Relaxed structures: ScInN2

Films of ScInN2 with (100) faces were cut to different thicknesses. Each has the bulk's composition, and bare surfaces. The in-plane lattice was held at the bulk's, and all atoms relaxed.

ScInN2 (C2/m), relaxed in PBEsol (VASP):
{"group": "C2/m", "cell": {"a": 14.105, "b": 3.248, "c": 6.407, "beta": 103.57}, "sites": [["In", "2c", 0, 0, 0.5], ["In", "4i", 0.1662, 0.5, 0.3264], ["N", "4i", 0.0032, 0.5, 0.7624], ["N", "4i", 0.1662, 0, 0.5836], ["N", "4i", 0.1671, 0, 0.0668], ["Sc", "2a", 0, 0, 0], ["Sc", "4i", 0.1667, 0.5, 0.8323]]}

The (100) surface of ScInN2 (C2/m), 6.9 Å film, relaxed in PBEsol (VASP):
12
Lattice="3.2478 0 0 0 6.4068 0 0 0 17.5814" pbc="T T F"
N 1.624 1.549 6.542
In 0 3.203 6.513
N 1.624 4.828 6.495
Sc 0 0.033 6.585
N 0 0.13 8.704
Sc 1.624 1.655 8.791
In 1.624 4.858 8.791
N 0 3.18 8.877
N 1.624 1.761 11.039
Sc 0 3.277 10.996
In 0 0.107 11.068
N 1.624 4.889 11.087

The (100) surface of ScInN2 (C2/m), 13.7 Å film, relaxed in PBEsol (VASP):
24
Lattice="3.2478 0 0 0 6.4068 0 0 0 24.4374" pbc="T T F"
In 0 3.201 6.508
N 1.624 4.831 6.478
Sc 0 0.037 6.592
N 1.624 1.541 6.55
N 0 0.125 8.725
Sc 1.624 1.691 8.798
In 1.624 4.848 8.764
N 0 3.185 8.855
In 0 0.109 11.066
N 1.624 1.771 11.086
Sc 0 3.287 11.078
N 1.624 4.878 11.06
N 0 0.087 13.377
Sc 1.624 1.678 13.36
N 0 3.194 13.351
In 1.624 4.856 13.372
N 1.624 1.78 15.582
Sc 0 3.274 15.639
In 0 0.117 15.673
N 1.624 4.84 15.712
Sc 1.624 4.928 17.845
In 1.624 1.764 17.93
N 0 3.424 17.887
N 0 0.134 17.959

The (100) surface of ScInN2 (C2/m), 20.6 Å film, relaxed in PBEsol (VASP):
36
Lattice="3.2478 0 0 0 6.4068 0 0 0 31.2934" pbc="T T F"
N 1.624 1.543 6.549
In 0 3.202 6.506
N 1.624 4.832 6.477
Sc 0 0.038 6.59
N 0 0.125 8.723
Sc 1.624 1.692 8.796
In 1.624 4.848 8.763
N 0 3.186 8.854
In 0 0.111 11.063
N 1.624 1.773 11.085
Sc 0 3.286 11.077
N 1.624 4.879 11.059
N 0 0.093 13.367
Sc 1.624 1.682 13.361
N 0 3.186 13.355
In 1.624 4.853 13.367
In 0 0.107 15.647
N 1.624 1.777 15.604
Sc 0 3.31 15.647
N 1.624 4.842 15.689
N 0 0.121 17.927
In 1.624 1.767 17.926
N 0 3.434 17.939
Sc 1.624 4.938 17.933
In 0 0.102 20.23
N 1.624 1.741 20.235
Sc 0 3.334 20.217
N 1.624 4.846 20.209
N 0 3.434 22.439
In 1.624 1.771 22.531
Sc 1.624 4.928 22.497
N 0 0.088 22.571
Sc 0 0.175 24.704
N 1.624 5.077 24.745
N 1.624 1.788 24.817
In 0 3.418 24.788
